Relaxed structures: NaLiNb2O6

In NaLiNb2O6, a fraction x of the Nb atoms was replaced by Ta. Every composition used one cell of 20 atoms with 4 of these sites, and the atoms and the lattice relaxed.

NaLiNb2O6 (R3), relaxed in LDA:
{"group": "R3", "cell": {"a": 5.264, "c": 13.676}, "sites": [["Li", "3a", 0, 0, 0.7142], ["Na", "3a", 0, 0, 0.2351], ["Nb", "3a", 0, 0, 0.003], ["Nb", "3a", 0, 0, 0.4992], ["O", "9b", 0.0052, 0.616, 0.7664], ["O", "9b", 0.0117, 0.4221, 0.2685]]}

NaLiTa2O6 (R3), relaxed in LDA:
{"group": "R3", "cell": {"a": 5.27, "c": 13.624}, "sites": [["Li", "3a", 0, 0, 0.7166], ["Na", "3a", 0, 0, 0.2385], ["O", "9b", 0.0052, 0.614, 0.7645], ["O", "9b", 0.011, 0.423, 0.2666], ["Ta", "3a", 0, 0, 0.0058], ["Ta", "3a", 0, 0, 0.5023]]}
